Relaxed structures: Sn

Films of Sn with (0001) faces were cut to different thicknesses. Hydrogen caps every broken bond. The in-plane lattice was held at the bulk's, and all atoms relaxed.

The (0001) surface of Sn (P63/mmc), 22.7 Å film, hydrogen-capped, relaxed in r2SCAN (VASP):
14
Lattice="4.6346 0 0 -2.3173 4.0137 0 0 0 36.3097" pbc="T T F"
H 0 2.676 6.51
Sn 0 2.676 8.238
Sn 0 0 9.139
Sn 0 0 11.966
Sn 2.317 1.338 12.922
Sn 2.317 1.338 15.78
Sn 0 0 16.736
Sn 0 0 19.573
Sn 0 2.676 20.53
Sn 0 2.676 23.388
Sn 0 0 24.343
Sn 0 0 27.171
Sn 2.317 1.338 28.072
H 2.317 1.338 29.8

The (0001) surface of Sn (P63/mmc), 22.7 Å film, hydrogen-capped, relaxed in PBEsol (VASP):
14
Lattice="4.6164 0 0 -2.3082 3.9979 0 0 0 36.3097" pbc="T T F"
H 0 2.665 6.567
Sn 0 2.665 8.301
Sn 0 0 9.199
Sn 0 0 12.011
Sn 2.308 1.333 12.956
Sn 2.308 1.333 15.798
Sn 0 0 16.744
Sn 0 0 19.565
Sn 0 2.665 20.512
Sn 0 2.665 23.354
Sn 0 0 24.299
Sn 0 0 27.111
Sn 2.308 1.333 28.008
H 2.308 1.333 29.743
